Ca2PbSe3 (P-3m1)

Ca2PbSe3 was built from Ca2SnSe3 (P-3m1) by replacing Sn by Pb.

How was it computed?
VASP relaxed the cell in r2SCAN, with PBE PAW potentials (Ca_sv, Se, Pb_d), a 500 eV cutoff, Gaussian smearing of 0.02 eV. A copy was also relaxed with the hybrid HSE06 (VASP).

Computing times, on virtual CPUs of a shared Intel Xeon server
Method | k-points | One run
r2SCAN (VASP) | 7×7×3 | not given
rSCAN (GPAW) | 7×7×3 | 4.7 min on 4 CPUs
OFR2 (VASP) | 7×7×3 | not given
DSH (VASP) | 4×4×2 | not given
HSE06 (VASP) | 4×4×2 | not given
One run is the wall time to compute the 6-atom cell from scratch, at fixed geometry with those k-points, plus any analysis of its bands, orbitals and charges, which differs between methods. One run of DSH (VASP) leaves out the run for its permittivity. Semilocal runs correct the energies, forces and stresses of HSE06 (VASP) for a coarse k-mesh, and a single run's time leaves them out.

Spin-orbit coupling is left out of the properties listed below, though the crystal holds Pb. For the thermal conductivity, force constants were fitted to randomly displaced supercells, with k-meshes of their own, for the phonons' Boltzmann equation with three-phonon, four-phonon and isotope scattering. The crystal is perfect, ordered and at its 0 K volume, and conduction and scattering by electrons are left out. With r2SCAN or PBEsol, half of about 90 measured crystals came within a fifth and nine in ten within a factor of 2, not counting the softest and most anharmonic, for which no value is given. Heat that tunnels between modes is added, by Wigner's formula. Where no program gave Born charges under r2SCAN, PBEsol's were used, which in eleven tests changed a value by up to 4%. A learned potential lacks long-range dipole forces, and is typically 10 to 25% from DFT. The HSE06 k-mesh is coarse, which can put its gap about 0.05 eV off.

Where are the atoms?
The crystal is trigonal, P-3m1 (No. 164), with a = 4.253 Å, c = 10.515 Å. Its sites are Ca 2d (1/3, 2/3, 0.3381); Se 1b (0, 0, 1/2), 2d (2/3, 1/3, 0.1781); Pb 1a (0, 0, 0).

What is known of its stability?
At 0 K, r2SCAN finds no imaginary vibration at the zone centre.

What does the calculation predict?
Band gap (eV): r2SCAN gives 2.15, HSE06 gives 2.35
Formation energy (eV/atom): r2SCAN gives −1.758, HSE06 gives −1.664
Volume per atom (Å³): r2SCAN gives 27.45, HSE06 gives 27.42
Mean lattice thermal conductivity at 300 K (W/(m K)): r2SCAN gives 1.96

In r2SCAN the gap is direct; the valence edge is mainly Se p; the conduction edge is mainly Pb p and Se s. Local-orbital LDA in the program PySCF disagrees on the band gap, giving 1.52 eV. WC in the program GPAW disagrees on the band gap, giving 1.55 eV.